HfV3O8 (Cmmm)

HfV3O8 was built from HfTi3O8 (Cmmm; itself made from TiO2 by substitution) by replacing Ti by V.

Method
VASP relaxed the cell in PBE, with PBE PAW potentials (O, V_sv, Hf_pv), a 520 eV cutoff, Gaussian smearing of 0.1 eV. A copy was also relaxed with the machine-learned potential PET-OMat-S.

Computing times, on virtual CPUs of a shared server
Method | k-points | One run
PBE (VASP) | 7×7×5 | 3.3 min on 8 CPUs
LAK (VASP) | 7×7×5 | 7.8 min on 16 CPUs
PET-OMat-S | n/a | under 1 s on 1 CPU
One run is the wall time to compute the 12-atom cell from scratch, at fixed geometry with those k-points, plus any analysis of its bands, orbitals and charges, which differs between methods.

The density of states is a broadened average over interpolated bands, and can be 20% or more from the value at the Fermi level itself. PBE often misses the gap of magnetic compounds like this one. The spins were started parallel, and another order may lie lower.

Structure
The crystal is orthorhombic (Cmmm). Its primitive cell in fractional coordinates:
a, b, c = 4.641, 4.641, 5.932 Å; α, β, γ = 90°, 90°, 90.66°
O 0.2977 0.7023 0
O 0.7965 0.7965 0.7683
O 0.2035 0.2035 0.7683
O 0.7023 0.2977 0
O 0.3162 0.6838 0.5
O 0.7965 0.7965 0.2317
O 0.2035 0.2035 0.2317
O 0.6838 0.3162 0.5
V 0.5 0.5 0.7631
V 0 0 0
V 0.5 0.5 0.2369
Hf 0 0 0.5

Stability
At 0 K, PET-OMat-S finds no imaginary vibration in a supercell of 48 atoms.

Properties
Property | Method and value
Formation energy (eV/atom) | PBE gives −2.621
Spin moment per atom (μB) | PBE gives 0.25
Volume per atom (Å³) | PBE gives 10.65, PET-OMat-S gives 10.90
Bulk modulus (GPa) | PET-OMat-S gives 221
Density of states within 0.4 eV of E_F (states/eV per atom) | PBE gives 0.42

It has no band gap in PBE, and the states at the Fermi level are mainly V d.